Relaxed structures: Fe4Ge

The outermost plane of Fe on both faces of a (110) film of Fe4Ge was replaced by Co, Mo or Os. The film has 10 atoms in its cell. They relaxed, at the in-plane lattice that an earlier step gave it.

A (110) film of Fe4Ge, about 9 Å thick, spin-polarized, relaxed in PBEsol:
10
Lattice="2.9576 0 0 -1.4788 4.3738 0 0 0 20.9389" pbc="T T F"
Fe 1.479 3.479 6.581
Fe 0 1.824 7.342
Ge 1.479 0.042 8.296
Fe 1.479 2.586 9.145
Fe 0 0.895 10.085
Fe 0 3.478 10.854
Fe 1.479 1.787 11.793
Ge 1.479 4.332 12.643
Fe 0 2.55 13.597
Fe 1.479 0.895 14.358

A (110) film of Fe4Ge, about 9 Å thick, spin-polarized, relaxed in r2SCAN:
10
Lattice="2.9576 0 0 -1.4788 4.3738 0 0 0 20.9389" pbc="T T F"
Fe 1.479 3.645 6.348
Fe 0 1.874 7.182
Ge 1.479 0.066 8.22
Fe 1.479 2.576 9.069
Fe 0 0.887 10.084
Fe 0 3.487 10.855
Fe 1.479 1.798 11.87
Ge 1.479 4.307 12.718
Fe 0 2.5 13.757
Fe 1.479 0.728 14.591

A (110) film of Fe4Ge, about 9 Å thick, with Co for the outermost Fe, spin-polarized, relaxed in PBEsol:
10
Lattice="2.9576 0 0 -1.4788 4.3738 0 0 0 20.7746" pbc="T T F"
Co 1.479 3.563 6.615
Fe 0 1.822 7.225
Ge 1.479 0.053 8.244
Fe 1.479 2.567 9.041
Fe 0 0.897 10.012
Fe 0 3.477 10.763
Fe 1.479 1.806 11.734
Ge 1.479 4.321 12.53
Fe 0 2.552 13.55
Co 1.479 0.81 14.16

A (110) film of Fe4Ge, about 9 Å thick, with Co for the outermost Fe, spin-polarized, relaxed in r2SCAN:
10
Lattice="2.9576 0 0 -1.4788 4.3738 0 0 0 20.7746" pbc="T T F"
Co 1.479 3.656 6.413
Fe 0 1.884 7.073
Ge 1.479 0.058 8.158
Fe 1.479 2.554 8.972
Fe 0 0.894 10.007
Fe 0 3.48 10.767
Fe 1.479 1.82 11.802
Ge 1.479 4.315 12.617
Fe 0 2.49 13.701
Co 1.479 0.717 14.362

A (110) film of Fe4Ge, about 9 Å thick, with Mo for the outermost Fe, spin-polarized, relaxed in PBEsol:
10
Lattice="2.9576 0 0 -1.4788 4.3738 0 0 0 20.7746" pbc="T T F"
Mo 1.479 3.411 6.494
Fe 0 1.638 7.138
Ge 1.479 0.048 8.352
Fe 1.479 2.524 8.943
Fe 0 0.933 10.06
Fe 0 3.441 10.714
Fe 1.479 1.85 11.831
Ge 1.479 4.325 12.422
Fe 0 2.736 13.636
Mo 1.479 0.963 14.281

A (110) film of Fe4Ge, about 9 Å thick, with Mo for the outermost Fe, spin-polarized, relaxed in r2SCAN (doubtful):
10
Lattice="2.9576 0 0 -1.4788 4.3738 0 0 0 20.7746" pbc="T T F"
Mo 1.479 3.668 6.202
Fe 0 1.804 7.024
Ge 1.479 0.034 8.196
Fe 1.479 2.52 8.924
Fe 0 0.903 10.03
Fe 0 3.471 10.744
Fe 1.479 1.854 11.851
Ge 1.479 4.34 12.579
Fe 0 2.57 13.75
Mo 1.479 0.706 14.573

A (110) film of Fe4Ge, about 9 Å thick, with Os for the outermost Fe, spin-polarized, relaxed in PBEsol:
10
Lattice="2.9576 0 0 -1.4788 4.3738 0 0 0 20.7746" pbc="T T F"
Os 1.479 3.58 6.561
Fe 0 1.709 7.119
Ge 1.479 0.065 8.334
Fe 1.479 2.522 8.976
Fe 0 0.921 10.056
Fe 0 3.453 10.719
Fe 1.479 1.852 11.799
Ge 1.479 4.309 12.44
Fe 0 2.665 13.655
Os 1.479 0.794 14.214

A (110) film of Fe4Ge, about 9 Å thick, with Os for the outermost Fe, spin-polarized, relaxed in r2SCAN (doubtful):
10
Lattice="2.9576 0 0 -1.4788 4.3738 0 0 0 20.7746" pbc="T T F"
Os 1.479 3.701 6.352
Fe 0 1.835 7.014
Ge 1.479 0.045 8.197
Fe 1.479 2.517 8.947
Fe 0 0.901 10.032
Fe 0 3.473 10.742
Fe 1.479 1.857 11.828
Ge 1.479 4.329 12.578
Fe 0 2.539 13.761
Os 1.479 0.673 14.423
